Relaxed structures: BaO2

In BaO2, a fraction x of the Ba atoms was replaced by Sr. Every composition used one cell of 12 atoms with 4 of these sites, and the atoms and the lattice relaxed.

BaO2 (I4/mmm), relaxed in HSE06:
{"group": "I4/mmm", "cell": {"a": 3.805, "c": 6.857}, "sites": [["Ba", "2a", 0, 0, 0], ["O", "4e", 0, 0, 0.3936]]}

BaO2 (I4/mmm), relaxed in r2SCAN+D3(BJ):
{"group": "I4/mmm", "cell": {"a": 3.797, "c": 6.828}, "sites": [["Ba", "2a", 0, 0, 0], ["O", "4e", 0, 0, 0.3917]]}

Ba3SrO8 (Immm), unstable to distortion according to a learned potential, relaxed in HSE06:
{"group": "Immm", "cell": {"a": 5.297, "b": 6.828, "c": 10.583}, "sites": [["Ba", "2c", 0, 0, 0.5], ["Ba", "4j", 0, 0.5, 0.2509], ["O", "4g", 0, 0.3928, 0], ["O", "4h", 0, 0.3929, 0.5], ["O", "8l", 0, 0.1069, 0.2379], ["Sr", "2a", 0, 0, 0]]}

Ba3SrO8 (Immm), unstable to distortion according to a learned potential, relaxed in PBEsol:
{"group": "Immm", "cell": {"a": 5.256, "b": 6.725, "c": 10.503}, "sites": [["Ba", "2c", 0, 0, 0.5], ["Ba", "4j", 0, 0.5, 0.2506], ["O", "4g", 0, 0.3904, 0], ["O", "4h", 0, 0.3904, 0.5], ["O", "8l", 0, 0.1093, 0.238], ["Sr", "2a", 0, 0, 0]]}

Ba3SrO8 (Immm), unstable to distortion according to a learned potential, relaxed in r2SCAN+D3(BJ):
{"group": "Immm", "cell": {"a": 5.285, "b": 6.788, "c": 10.562}, "sites": [["Ba", "2c", 0, 0, 0.5], ["Ba", "4j", 0, 0.5, 0.2506], ["O", "4g", 0, 0.3905, 0], ["O", "4h", 0, 0.3908, 0.5], ["O", "8l", 0, 0.1089, 0.2376], ["Sr", "2a", 0, 0, 0]]}

BaSrO4 (Cmmm), relaxed in HSE06:
{"group": "Cmmm", "cell": {"a": 5.216, "b": 6.778, "c": 5.215}, "sites": [["Ba", "2c", 0, 0.5, 0.5], ["O", "4i", 0, 0.3917, 0], ["O", "4j", 0, 0.1075, 0.5], ["Sr", "2a", 0, 0, 0]]}

BaSrO4 (Cmmm), relaxed in PBEsol:
{"group": "Cmmm", "cell": {"a": 5.178, "b": 6.681, "c": 5.177}, "sites": [["Ba", "2c", 0, 0.5, 0.5], ["O", "4i", 0, 0.3893, 0], ["O", "4j", 0, 0.11, 0.5], ["Sr", "2a", 0, 0, 0]]}

BaSrO4 (Cmmm), relaxed in r2SCAN+D3(BJ):
{"group": "Cmmm", "cell": {"a": 5.202, "b": 6.735, "c": 5.202}, "sites": [["Ba", "2c", 0, 0.5, 0.5], ["O", "4i", 0, 0.3894, 0], ["O", "4j", 0, 0.1096, 0.5], ["Sr", "2a", 0, 0, 0]]}

BaSr3O8 (Immm), unstable to distortion according to a learned potential, relaxed in HSE06:
{"group": "Immm", "cell": {"a": 5.117, "b": 6.748, "c": 10.199}, "sites": [["Ba", "2d", 0, 0.5, 0], ["O", "4g", 0, 0.1082, 0], ["O", "4h", 0, 0.1084, 0.5], ["O", "8l", 0, 0.3912, 0.2602], ["Sr", "2b", 0, 0.5, 0.5], ["Sr", "4i", 0, 0, 0.248]]}

BaSr3O8 (Immm), unstable to distortion according to a learned potential, relaxed in PBEsol:
{"group": "Immm", "cell": {"a": 5.081, "b": 6.655, "c": 10.129}, "sites": [["Ba", "2b", 0, 0.5, 0.5], ["O", "4g", 0, 0.1108, 0], ["O", "4h", 0, 0.1107, 0.5], ["O", "8l", 0, 0.3888, 0.2398], ["Sr", "2d", 0, 0.5, 0], ["Sr", "4i", 0, 0, 0.2519]]}

BaSr3O8 (Immm), unstable to distortion according to a learned potential, relaxed in r2SCAN+D3(BJ):
{"group": "Immm", "cell": {"a": 5.1, "b": 6.693, "c": 10.171}, "sites": [["Ba", "2d", 0, 0.5, 0], ["O", "4g", 0, 0.1105, 0], ["O", "4h", 0, 0.1109, 0.5], ["O", "8l", 0, 0.3887, 0.2605], ["Sr", "2b", 0, 0.5, 0.5], ["Sr", "4i", 0, 0, 0.2482]]}

SrO2 (I4/mmm), relaxed in HSE06:
{"group": "I4/mmm", "cell": {"a": 3.538, "c": 6.7}, "sites": [["O", "4e", 0, 0, 0.3906], ["Sr", "2a", 0, 0, 0]]}

SrO2 (I4/mmm), relaxed in PBEsol:
{"group": "I4/mmm", "cell": {"a": 3.514, "c": 6.615}, "sites": [["O", "4e", 0, 0, 0.3882], ["Sr", "2a", 0, 0, 0]]}

SrO2 (I4/mmm), relaxed in r2SCAN+D3(BJ):
{"group": "I4/mmm", "cell": {"a": 3.526, "c": 6.636}, "sites": [["O", "4e", 0, 0, 0.388], ["Sr", "2a", 0, 0, 0]]}
